Computed properties of Cu2PF (R-3m)

Cu2PF was built from Fe2PF (R-3m; itself made from NiO by substitution) by replacing Fe by Ni, then replacing Ni by Cu.

VASP relaxed the cell in PBEsol, with PBE PAW potentials (F, P, Cu), a 520 eV cutoff, Gaussian smearing of 0.1 eV.

Computing times, on virtual CPUs of a shared server
Method | k-points | One run
PBEsol (VASP) | 14×14×14 | not given
rSCAN (GPAW) | 14×14×14 | 11 min on 8 CPUs
One run is the wall time to compute the 4-atom cell from scratch, at fixed geometry with those k-points, plus any analysis of its bands, orbitals and charges, which differs between methods.

A machine-learned potential finds that this structure, once disturbed, distorts and gains at least 57 meV per atom. The formation energy's elemental references include orthorhombic P. The Fermi velocity is from interpolated bands, which at times puts it 10 to 20% too low. The density of states is a broadened average over interpolated bands, and can be 20% or more from the value at the Fermi level itself.

The crystal is trigonal, R-3m (No. 166, hexagonal axes), with a = 3.021 Å, c = 18.490 Å. Its sites are F 3b (0, 0, 1/2); P 3a (0, 0, 0); Cu 6c (0, 0, 0.2509).

Property | PBEsol
Formation energy (eV/atom) | −0.486
Volume per atom (Å³) | 12.18
Density of states at E_F (states/eV per atom) | 0.32
Mean Fermi velocity (10⁵ m/s) | 5.8

It has no band gap in PBEsol, and the states at the Fermi level are mainly Cu d and P p. The machine-learned potential CHGNet 0.3.0 has no result, as it relaxes the crystal to another structure.